Relaxed structures: VMo3S7Se

A uniaxial stress strained VMo3S7Se along [001]. Positive strain is tensile. Indices refer to the conventional cell of the ordered crystal (Cm). The atoms and the rest of the lattice relaxed, so that the only stress is the imposed one.

VMo3S7Se (Cm), relaxed in HSE06+D3(BJ):
{"group": "Cm", "cell": {"a": 24.206, "b": 3.126, "c": 5.416, "beta": 102.78}, "sites": [["Mo", "2a", 0.1228, 0, 0.7848], ["Mo", "2a", 0.1231, 0.5, 0.2898], ["Mo", "2a", 0.3758, 0, 0.7137], ["S", "2a", 0.0575, 0, 0.3882], ["S", "2a", 0.0583, 0.5, 0.891], ["S", "2a", 0.1885, 0, 0.5194], ["S", "2a", 0.3122, 0.5, 0.475], ["S", "2a", 0.3132, 0, 0.9905], ["S", "2a", 0.4384, 0, 0.1149], ["S", "2a", 0.4393, 0.5, 0.6002], ["Se", "2a", 0.195, 0.5, 0.0246], ["V", "2a", 0.3758, 0.5, 0.2078]]}

VMo3S7Se (Cm), -1% uniaxial strain along [001], relaxed in r2SCAN+D3(BJ):
{"group": "Cm", "cell": {"a": 25.088, "b": 3.194, "c": 5.47, "beta": 102.47}, "sites": [["Mo", "2a", 0.1228, 0, 0.7844], ["Mo", "2a", 0.1229, 0.5, 0.2894], ["Mo", "2a", 0.376, 0, 0.7132], ["S", "2a", 0.0594, 0, 0.3893], ["S", "2a", 0.0604, 0.5, 0.8917], ["S", "2a", 0.1861, 0, 0.5158], ["S", "2a", 0.3143, 0.5, 0.4788], ["S", "2a", 0.3153, 0, 0.9926], ["S", "2a", 0.4366, 0, 0.1131], ["S", "2a", 0.4376, 0.5, 0.6005], ["Se", "2a", 0.1927, 0.5, 0.0218], ["V", "2a", 0.376, 0.5, 0.2094]]}

VMo3S7Se (Cm), -1% uniaxial strain along [001], relaxed in rVV10:
{"group": "Cm", "cell": {"a": 25.308, "b": 3.242, "c": 5.551, "beta": 102.52}, "sites": [["Mo", "2a", 0.1227, 0, 0.7843], ["Mo", "2a", 0.1228, 0.5, 0.2895], ["Mo", "2a", 0.376, 0, 0.7126], ["S", "2a", 0.0589, 0, 0.389], ["S", "2a", 0.06, 0.5, 0.8916], ["S", "2a", 0.1863, 0, 0.516], ["S", "2a", 0.3139, 0.5, 0.4786], ["S", "2a", 0.315, 0, 0.9921], ["S", "2a", 0.4369, 0, 0.1129], ["S", "2a", 0.438, 0.5, 0.6009], ["Se", "2a", 0.1934, 0.5, 0.0225], ["V", "2a", 0.376, 0.5, 0.21]]}

VMo3S7Se (Cm), -1% uniaxial strain along [001], relaxed in HSE06+D3(BJ):
{"group": "Cm", "cell": {"a": 24.231, "b": 3.132, "c": 5.363, "beta": 102.65}, "sites": [["Mo", "2a", 0.1228, 0, 0.7846], ["Mo", "2a", 0.1231, 0.5, 0.2892], ["Mo", "2a", 0.3759, 0, 0.7143], ["S", "2a", 0.0574, 0, 0.3869], ["S", "2a", 0.0581, 0.5, 0.8896], ["S", "2a", 0.1885, 0, 0.5183], ["S", "2a", 0.3122, 0.5, 0.4761], ["S", "2a", 0.3131, 0, 0.9916], ["S", "2a", 0.4386, 0, 0.1163], ["S", "2a", 0.4394, 0.5, 0.6015], ["Se", "2a", 0.195, 0.5, 0.0236], ["V", "2a", 0.3759, 0.5, 0.2081]]}

VMo3S7Se (Cm), -2% uniaxial strain along [001], relaxed in r2SCAN+D3(BJ):
{"group": "Cm", "cell": {"a": 25.112, "b": 3.203, "c": 5.415, "beta": 102.33}, "sites": [["Mo", "2a", 0.1227, 0, 0.784], ["Mo", "2a", 0.1229, 0.5, 0.2886], ["Mo", "2a", 0.376, 0, 0.7137], ["S", "2a", 0.0593, 0, 0.3879], ["S", "2a", 0.0603, 0.5, 0.8902], ["S", "2a", 0.1861, 0, 0.5144], ["S", "2a", 0.3142, 0.5, 0.4801], ["S", "2a", 0.3153, 0, 0.994], ["S", "2a", 0.4367, 0, 0.1146], ["S", "2a", 0.4377, 0.5, 0.6019], ["Se", "2a", 0.1927, 0.5, 0.0205], ["V", "2a", 0.376, 0.5, 0.2101]]}

VMo3S7Se (Cm), -2% uniaxial strain along [001], relaxed in rVV10:
{"group": "Cm", "cell": {"a": 25.338, "b": 3.251, "c": 5.495, "beta": 102.37}, "sites": [["Mo", "2a", 0.1226, 0, 0.7838], ["Mo", "2a", 0.1228, 0.5, 0.2887], ["Mo", "2a", 0.3761, 0, 0.713], ["S", "2a", 0.0589, 0, 0.3876], ["S", "2a", 0.0599, 0.5, 0.89], ["S", "2a", 0.1863, 0, 0.5145], ["S", "2a", 0.3138, 0.5, 0.48], ["S", "2a", 0.315, 0, 0.9936], ["S", "2a", 0.437, 0, 0.1144], ["S", "2a", 0.4381, 0.5, 0.6024], ["Se", "2a", 0.1934, 0.5, 0.0211], ["V", "2a", 0.376, 0.5, 0.2109]]}

VMo3S7Se (Cm), -2% uniaxial strain along [001], relaxed in HSE06+D3(BJ):
{"group": "Cm", "cell": {"a": 24.251, "b": 3.14, "c": 5.308, "beta": 102.5}, "sites": [["Mo", "2a", 0.1228, 0, 0.7843], ["Mo", "2a", 0.123, 0.5, 0.2886], ["Mo", "2a", 0.3759, 0, 0.7149], ["S", "2a", 0.0573, 0, 0.3857], ["S", "2a", 0.058, 0.5, 0.8883], ["S", "2a", 0.1885, 0, 0.5171], ["S", "2a", 0.3122, 0.5, 0.4773], ["S", "2a", 0.3131, 0, 0.9928], ["S", "2a", 0.4387, 0, 0.1177], ["S", "2a", 0.4395, 0.5, 0.6027], ["Se", "2a", 0.1951, 0.5, 0.0224], ["V", "2a", 0.3759, 0.5, 0.2084]]}

VMo3S7Se (Cm), -3% uniaxial strain along [001], relaxed in r2SCAN+D3(BJ):
{"group": "Cm", "cell": {"a": 25.135, "b": 3.212, "c": 5.359, "beta": 102.18}, "sites": [["Mo", "2a", 0.1227, 0, 0.7836], ["Mo", "2a", 0.1228, 0.5, 0.2879], ["Mo", "2a", 0.3761, 0, 0.7141], ["S", "2a", 0.0593, 0, 0.3864], ["S", "2a", 0.0602, 0.5, 0.8887], ["S", "2a", 0.1861, 0, 0.5129], ["S", "2a", 0.3142, 0.5, 0.4815], ["S", "2a", 0.3153, 0, 0.9955], ["S", "2a", 0.4367, 0, 0.1161], ["S", "2a", 0.4378, 0.5, 0.6034], ["Se", "2a", 0.1928, 0.5, 0.019], ["V", "2a", 0.376, 0.5, 0.2109]]}

VMo3S7Se (Cm), -3% uniaxial strain along [001], relaxed in rVV10:
{"group": "Cm", "cell": {"a": 25.368, "b": 3.26, "c": 5.439, "beta": 102.21}, "sites": [["Mo", "2a", 0.1226, 0, 0.7834], ["Mo", "2a", 0.1227, 0.5, 0.2878], ["Mo", "2a", 0.3761, 0, 0.7133], ["S", "2a", 0.0588, 0, 0.3861], ["S", "2a", 0.0599, 0.5, 0.8885], ["S", "2a", 0.1863, 0, 0.5129], ["S", "2a", 0.3137, 0.5, 0.4816], ["S", "2a", 0.3151, 0, 0.9952], ["S", "2a", 0.437, 0, 0.1158], ["S", "2a", 0.4382, 0.5, 0.6039], ["Se", "2a", 0.1935, 0.5, 0.0195], ["V", "2a", 0.376, 0.5, 0.2119]]}

VMo3S7Se (Cm), -3% uniaxial strain along [001], relaxed in HSE06+D3(BJ):
{"group": "Cm", "cell": {"a": 24.274, "b": 3.148, "c": 5.254, "beta": 102.35}, "sites": [["Mo", "2a", 0.1227, 0, 0.7842], ["Mo", "2a", 0.123, 0.5, 0.2881], ["Mo", "2a", 0.376, 0, 0.7156], ["S", "2a", 0.0572, 0, 0.3844], ["S", "2a", 0.0579, 0.5, 0.887], ["S", "2a", 0.1886, 0, 0.5158], ["S", "2a", 0.3121, 0.5, 0.4784], ["S", "2a", 0.313, 0, 0.9941], ["S", "2a", 0.4388, 0, 0.1191], ["S", "2a", 0.4396, 0.5, 0.6038], ["Se", "2a", 0.1952, 0.5, 0.0212], ["V", "2a", 0.3759, 0.5, 0.2083]]}

VMo3S7Se (Cm), -3% uniaxial strain along [001], other dimensions held, relaxed in r2SCAN+D3(BJ):
{"group": "Cm", "cell": {"a": 25.029, "b": 3.187, "c": 5.359, "beta": 102.26}, "sites": [["Mo", "2a", 0.1227, 0, 0.7839], ["Mo", "2a", 0.1229, 0.5, 0.2881], ["Mo", "2a", 0.3761, 0, 0.7138], ["S", "2a", 0.0588, 0, 0.3867], ["S", "2a", 0.0598, 0.5, 0.8889], ["S", "2a", 0.1865, 0, 0.5143], ["S", "2a", 0.3137, 0.5, 0.4801], ["S", "2a", 0.3149, 0, 0.9943], ["S", "2a", 0.4371, 0, 0.1159], ["S", "2a", 0.4382, 0.5, 0.6031], ["Se", "2a", 0.1932, 0.5, 0.0204], ["V", "2a", 0.376, 0.5, 0.2106]]}

VMo3S7Se (Cm), -3% uniaxial strain along [001], other dimensions held, relaxed in rVV10:
{"group": "Cm", "cell": {"a": 25.243, "b": 3.235, "c": 5.439, "beta": 102.31}, "sites": [["Mo", "2a", 0.1226, 0, 0.7833], ["Mo", "2a", 0.1228, 0.5, 0.2877], ["Mo", "2a", 0.3761, 0, 0.7135], ["S", "2a", 0.0584, 0, 0.3858], ["S", "2a", 0.0594, 0.5, 0.8882], ["S", "2a", 0.1868, 0, 0.514], ["S", "2a", 0.3133, 0.5, 0.4805], ["S", "2a", 0.3146, 0, 0.9943], ["S", "2a", 0.4374, 0, 0.1162], ["S", "2a", 0.4387, 0.5, 0.6041], ["Se", "2a", 0.194, 0.5, 0.0205], ["V", "2a", 0.376, 0.5, 0.212]]}

VMo3S7Se (Cm), -3% uniaxial strain along [001], other dimensions held, relaxed in HSE06+D3(BJ):
{"group": "Cm", "cell": {"a": 24.179, "b": 3.126, "c": 5.254, "beta": 102.47}, "sites": [["Mo", "2a", 0.1227, 0, 0.7844], ["Mo", "2a", 0.123, 0.5, 0.2884], ["Mo", "2a", 0.376, 0, 0.7151], ["S", "2a", 0.0568, 0, 0.3844], ["S", "2a", 0.0575, 0.5, 0.887], ["S", "2a", 0.189, 0, 0.5174], ["S", "2a", 0.3117, 0.5, 0.4769], ["S", "2a", 0.3126, 0, 0.9927], ["S", "2a", 0.4392, 0, 0.1191], ["S", "2a", 0.44, 0.5, 0.6037], ["Se", "2a", 0.1956, 0.5, 0.0227], ["V", "2a", 0.3759, 0.5, 0.2083]]}
